Relaxed structures: ScTiN2

In ScTiN2, one Ti atom in 8 was replaced by Mg, Zr or In. All runs used one cell of 32 atoms, in which the atoms and the lattice relaxed.

Mg substituting for Ti in ScTiN2 (Pmmn), 1 in 8, relaxed in PBE (VASP):
{"group": "Fmm2", "cell": {"a": 8.777, "b": 12.345, "c": 12.406}, "sites": [["Mg", "4a", 0, 0, 0.0001], ["N", "8b", 0.25, 0.25, 0.2564], ["N", "8b", 0.25, 0.25, 0.4955], ["N", "8c", 0, 0.1242, 0.6189], ["N", "8c", 0, 0.1247, 0.3795], ["N", "8c", 0, 0.1273, 0.8786], ["N", "8c", 0, 0.1284, 0.1215], ["N", "8d", 0.2434, 0, 0.494], ["N", "8d", 0.2499, 0, 0.2556], ["Sc", "4a", 0, 0, 0.2505], ["Sc", "4a", 0, 0, 0.7534], ["Sc", "8c", 0, 0.2499, 0.7506], ["Sc", "16e", 0.2493, 0.1248, 0.1232], ["Ti", "4a", 0, 0, 0.4989], ["Ti", "8c", 0, 0.2489, 0.998], ["Ti", "16e", 0.2493, 0.1253, 0.3767]]}

Zr substituting for Ti in ScTiN2 (Pmmn), 1 in 8, relaxed in PBE (VASP):
{"group": "Fmm2", "cell": {"a": 8.806, "b": 12.406, "c": 12.473}, "sites": [["N", "8b", 0.25, 0.25, 0.2558], ["N", "8b", 0.25, 0.25, 0.4956], ["N", "8c", 0, 0.1252, 0.6195], ["N", "8c", 0, 0.1253, 0.3787], ["N", "8c", 0, 0.1276, 0.122], ["N", "8c", 0, 0.128, 0.8768], ["N", "8d", 0.2453, 0, 0.4962], ["N", "8d", 0.2499, 0, 0.7555], ["Sc", "4a", 0, 0, 0.2531], ["Sc", "4a", 0, 0, 0.7496], ["Sc", "8c", 0, 0.2498, 0.7513], ["Sc", "16e", 0.2487, 0.1258, 0.6246], ["Ti", "4a", 0, 0, 0.4976], ["Ti", "8c", 0, 0.2474, 0.4973], ["Ti", "16e", 0.2448, 0.1262, 0.3766], ["Zr", "4a", 0, 0, 0.998]]}

In substituting for Ti in ScTiN2 (Pmmn), 1 in 8, relaxed in PBE (VASP):
{"group": "Fmm2", "cell": {"a": 8.843, "b": 12.422, "c": 12.464}, "sites": [["In", "4a", 0, 0, 0.0009], ["N", "8b", 0.25, 0.25, 0.256], ["N", "8b", 0.25, 0.25, 0.4954], ["N", "8c", 0, 0.1246, 0.6197], ["N", "8c", 0, 0.1252, 0.3782], ["N", "8c", 0, 0.1297, 0.8769], ["N", "8c", 0, 0.1307, 0.1242], ["N", "8d", 0.2389, 0, 0.4943], ["N", "8d", 0.2498, 0, 0.2549], ["Sc", "4a", 0, 0, 0.253], ["Sc", "4a", 0, 0, 0.7527], ["Sc", "8c", 0, 0.2489, 0.7506], ["Sc", "16e", 0.2496, 0.1256, 0.6241], ["Ti", "4a", 0, 0, 0.4992], ["Ti", "8c", 0, 0.2464, 0.4967], ["Ti", "16e", 0.2418, 0.1267, 0.376]]}
